Crystal record: HfZrMoZn (P4mm)

The starting structure is a calculated one from the Alexandria database (agm005210965).

Our DFT code relaxed the cell in r2SCAN, with our DFT code's soft PAW datasets, plane waves to 500 eV, Gaussian smearing of 0.1 eV. A copy was also relaxed with PBEsol (our DFT code).

Computing times, on virtual CPUs of a shared AMD EPYC server
Method | k-points | One run
r2SCAN (our DFT code) | 11×11×6 | 60 s on 1 CPU
PBEsol (our DFT code) | 11×11×6 | 32 s on 1 CPU
MS-B86bl (VASP) | 11×11×6 | not given
LAK (VASP) | 11×11×6 | not given
HSE06 (our DFT code) | 9×9×5 | 44 s on 4 CPUs
PBEsol+DMFT (w2dynamics) | 14×14×8 | not given
One run is the wall time to compute the 4-atom cell from scratch, at fixed geometry with those k-points, plus any analysis of its bands, orbitals and charges, which differs between methods. DMFT's k-points and times are for primitive cells, which can have fewer atoms, and one run covers its bands and all the iterations of its loop.

The plasma energy is the unscreened one, from the bands' slopes on the Fermi surface, which was sampled on a fine grid of its own, and not on the k-mesh. It is not the plasmon's energy, which is shifted by transitions between bands. Among metals that have been measured, Drude fits to optical data mostly come within 10% of such values for simple and noble metals. They are up to about 40% lower for transition metals and their compounds, and lower still for strongly correlated ones. The mean over directions is a root mean square. Spin-orbit coupling can matter with Hf: in tests on metals with 5d elements, it lowered the plasma energy by 5% typically and 17% at most. The resistivity is only the part that phonons cause in a perfect, ordered crystal, by the Boltzmann equation with harmonic phonons and no thermal expansion. In tests, half of 74 compounds measured 1.1 to 2 times r2SCAN's value, or 1.2 to 2.1 times PBEsol's, in part from their defects. A quarter measured more, carbides often several times as much, and a few about a third less than was computed. Spin-orbit coupling is left out, and can matter with Hf: in tests with Ta, W, Re, Ir and Pt, leaving it out put the resistivity 4 to 36% low. The mean over directions is the inverse of the mean conductivity, and is near a polycrystal's value.

The crystal is tetragonal (P4mm). Its primitive cell in fractional coordinates:
a, b, c = 3.389, 3.389, 6.408 Å; α, β, γ = 90°, 90°, 90°
Zn 0.5 0.5 0.7443
Zr 0 0 0.4803
Mo 0.5 0.5 0.2365
Hf 0 0 0.9977

At 0 K, r2SCAN finds no imaginary vibration in a supercell of 128 atoms.

Property | r2SCAN | PBEsol
Formation energy (eV/atom) | −0.190 | −0.185
Volume per atom (Å³) | 18.40 | 17.85
Resistivity from phonons at 300 K (mean over directions), in μΩ cm | 31.1 | 28.7
Drude plasma energy (mean over directions), in eV | 4.81 | 4.97

It has no band gap in r2SCAN. It has none in HSE06 either. Dynamical mean-field theory (PBEsol+DMFT in w2dynamics; U = 3.2 eV and J = 0.53 eV on Mo d) describes the paramagnet at 600 K. Such results depend on U and J. The paramagnet is a Fermi liquid. It has a mass enhancement of 1.0 and no large unscreened d moment.